Relaxed structures: CdCN2

In CdCN2, a fraction x of the Cd atoms was replaced by Hg. Every composition used one cell of 12 atoms with 3 of these sites, and the atoms and the lattice relaxed.

CdCN2 (C2/m), relaxed in HSE06 (VASP):
{"group": "C2/m", "cell": {"a": 6.196, "b": 3.578, "c": 5.266, "beta": 113.11}, "sites": [["C", "2d", 0, 0.5, 0.5], ["Cd", "2a", 0, 0, 0], ["N", "4i", 0.0842, 0.5, 0.753]]}

Cd2HgC3N6 (C2/m), relaxed in PBEsol (VASP):
{"group": "C2/m", "cell": {"a": 6.186, "b": 10.711, "c": 5.268, "beta": 112.99}, "sites": [["C", "2d", 0, 0.5, 0.5], ["C", "4h", 0, 0.1699, 0.5], ["Cd", "4g", 0, 0.3333, 0], ["Hg", "2a", 0, 0, 0], ["N", "4i", 0.076, 0.5, 0.7547], ["N", "8j", 0.0896, 0.1707, 0.7548]]}

Cd2HgC3N6 (C2/m), relaxed in SCAN+rVV10 (VASP):
{"group": "C2/m", "cell": {"a": 6.158, "b": 10.696, "c": 5.272, "beta": 112.72}, "sites": [["C", "2d", 0, 0.5, 0.5], ["C", "4h", 0, 0.17, 0.5], ["Cd", "4g", 0, 0.3333, 0], ["Hg", "2a", 0, 0, 0], ["N", "4i", 0.0748, 0.5, 0.7522], ["N", "8j", 0.0894, 0.171, 0.7523]]}

CdHg2C3N6 (C2/m), unstable to distortion according to a learned potential, relaxed in PBEsol (VASP):
{"group": "C2/m", "cell": {"a": 6.249, "b": 10.825, "c": 5.276, "beta": 113.25}, "sites": [["C", "2d", 0, 0.5, 0.5], ["C", "4h", 0, 0.1635, 0.5], ["Cd", "2a", 0, 0, 0], ["Hg", "4g", 0, 0.3334, 0], ["N", "4i", 0.0941, 0.5, 0.7549], ["N", "8j", 0.0808, 0.1627, 0.7551]]}

CdHg2C3N6 (C2/m), unstable to distortion according to a learned potential, relaxed in r2SCAN (VASP):
{"group": "C2/m", "cell": {"a": 6.291, "b": 10.893, "c": 5.302, "beta": 113.29}, "sites": [["C", "2d", 0, 0.5, 0.5], ["C", "4h", 0, 0.1634, 0.5], ["Cd", "2a", 0, 0, 0], ["Hg", "4g", 0, 0.3335, 0], ["N", "4i", 0.0943, 0.5, 0.7525], ["N", "8j", 0.0794, 0.1625, 0.7528]]}

CdHg2C3N6 (C2/m), unstable to distortion according to a learned potential, relaxed in SCAN+rVV10 (VASP):
{"group": "C2/m", "cell": {"a": 6.247, "b": 10.791, "c": 5.283, "beta": 113.09}, "sites": [["C", "2d", 0, 0.5, 0.5], ["C", "4h", 0, 0.1638, 0.5], ["Cd", "2a", 0, 0, 0], ["Hg", "4g", 0, 0.3336, 0], ["N", "4i", 0.0947, 0.5, 0.7524], ["N", "8j", 0.0792, 0.1628, 0.7527]]}

HgCN2 (C2/m), relaxed in HSE06 (VASP):
{"group": "C2/m", "cell": {"a": 6.383, "b": 3.683, "c": 5.282, "beta": 113.74}, "sites": [["C", "2d", 0, 0.5, 0.5], ["Hg", "2a", 0, 0, 0], ["N", "4i", 0.0842, 0.5, 0.7539]]}

HgCN2 (C2/m), relaxed in PBEsol (VASP):
{"group": "C2/m", "cell": {"a": 6.317, "b": 3.647, "c": 5.277, "beta": 113.53}, "sites": [["C", "2d", 0, 0.5, 0.5], ["Hg", "2a", 0, 0, 0], ["N", "4i", 0.0853, 0.5, 0.7559]]}

HgCN2 (C2/m), relaxed in r2SCAN (VASP):
{"group": "C2/m", "cell": {"a": 6.357, "b": 3.675, "c": 5.309, "beta": 113.65}, "sites": [["C", "2d", 0, 0.5, 0.5], ["Hg", "2a", 0, 0, 0], ["N", "4i", 0.0846, 0.5, 0.7534]]}
